Computed properties of Mg2CaHgTe4 (R3m)

Mg2CaHgTe4 was modelled from Mg2CdZnO4 (R3m; itself made from ZnO by substitution) by replacing Cd by Ge, then replacing Zn by Hg, then replacing Ge by Ca, then replacing O by Te.

PBE: plane-wave DFT, gave the structure
SevenNet-l3i5: machine-learned potential, relaxed for itself

Computing times, on virtual CPUs of a shared Intel Xeon (Granite Rapids) server
Method | k-points | One run
PBE | 9×9×9 | 2.6 min on 1 CPU
r2SCAN | 9×9×9 | 2.5 min on 2 CPUs
SevenNet-l3i5 | n/a | under 1 s on 1 CPU
One run is the wall time to compute the 8-atom cell from scratch, at fixed geometry with those k-points, plus any analysis of its bands, orbitals and charges, which differs between methods.

A machine-learned potential finds that this structure, once disturbed, distorts and gains at least 45 meV per atom. The density of states is a broadened average over interpolated bands, and can be 20% or more from the value at the Fermi level itself. The orbitals' densities at the program's own Fermi level add up to more than the PBE density of states. Two such values in three are over 10% too low, and some by half.

Property | PBE | SevenNet-l3i5
Formation energy (eV/atom) | −0.764 | −0.772
Volume per atom (Å³) | 28.98 | 29.17
Density of states at E_F (states/eV per atom) | 0.15 | n/a

It has no band gap in PBE, and the states at the Fermi level are mainly Te p.

At 0 K, SevenNet-l3i5 finds a vibration that is very soft or unstable.

{"space_group": "R3m (No. 160, hexagonal axes)", "abc_angstrom": [4.336, 4.336, 42.712], "angles": [90, 90, 120], "sites": [["Te", "3a", 0, 0, 0.6215], ["Te", "3a", 0, 0, 0.8756], ["Te", "3a", 0, 0, 0.1305], ["Te", "3a", 0, 0, 0.3725], ["Mg", "3a", 0, 0, 0.2486], ["Mg", "3a", 0, 0, 0.5023], ["Hg", "3a", 0, 0, 0.9974], ["Ca", "3a", 0, 0, 0.7515]]}